BaSrZrTiO6 (P4/n)

BaSrZrTiO6 was derived from BaSrZr2O6 (I-42m; itself made from SrTiO3 by substitution) by replacing 50% of the Zr by Ti in an ordered pattern, then rearranging the Sr and Ba atoms into a pattern of space group P4/n.

The geometry is from PBEsol (Quantum ESPRESSO, 40 Ry cutoff) under symmetry constraints. Single-point runs followed with the hybrid B3LYP (our DFT code) and LAK (VASP). Values from the machine-learned potential SevenNet-0+D3(BJ) follow a separate relaxation.

Computing times, on virtual CPUs of a shared Intel Xeon (Granite Rapids) server
Method | k-points | One run
PBEsol (Quantum ESPRESSO) | 4×4×3 | 2.8 min on 6 CPUs
LAK (VASP) | 4×4×3 | not given
B3LYP (our DFT code) | 2×2×2 | not given
SevenNet-0+D3(BJ) | n/a | under 1 s on 1 CPU
One run is the wall time to compute the 20-atom cell from scratch, at fixed geometry with those k-points, plus any analysis of its bands, orbitals and charges, which differs between methods.

Property | Method and value
Band gap (eV) | PBEsol gives 2.46, B3LYP gives 4.32, LAK gives 3.12
Formation energy (eV/atom) | PBEsol gives −3.313, SevenNet-0+D3(BJ) gives −3.291
Volume per atom (Å³) | PBEsol gives 13.20, SevenNet-0+D3(BJ) gives 13.55
Harmonic-mean electron mass (m_e) | PBEsol gives 0.615

In PBEsol the gap is direct in this ordered cell; the valence edge is mainly O p; the conduction edge is mainly Ti d and Zr d.

A sample of this composition has been made, with a cell that fits Pm-3m (Rout, 2006).

At 0 K, SevenNet-0+D3(BJ) finds it unstable, with imaginary vibration at the zone centre (down to 55i cm⁻¹).

The crystal is tetragonal, P4/n (No. 85, origin choice 1), with a = 5.709 Å, c = 8.099 Å. Its sites are O 8g (0.223, 0.238, 0.258), 2c (0, 1/2, 0.008), 2c (0, 1/2, 0.493); Sr 2b (0, 0, 1/2); Ba 2a (0, 0, 0); Ti 2c (0, 1/2, 0.256); Zr 2c (1/2, 0, 0.253). Zr has 6 O at 2.06 to 2.11 Å; Ti has 6 O at 1.93 to 2.01 Å.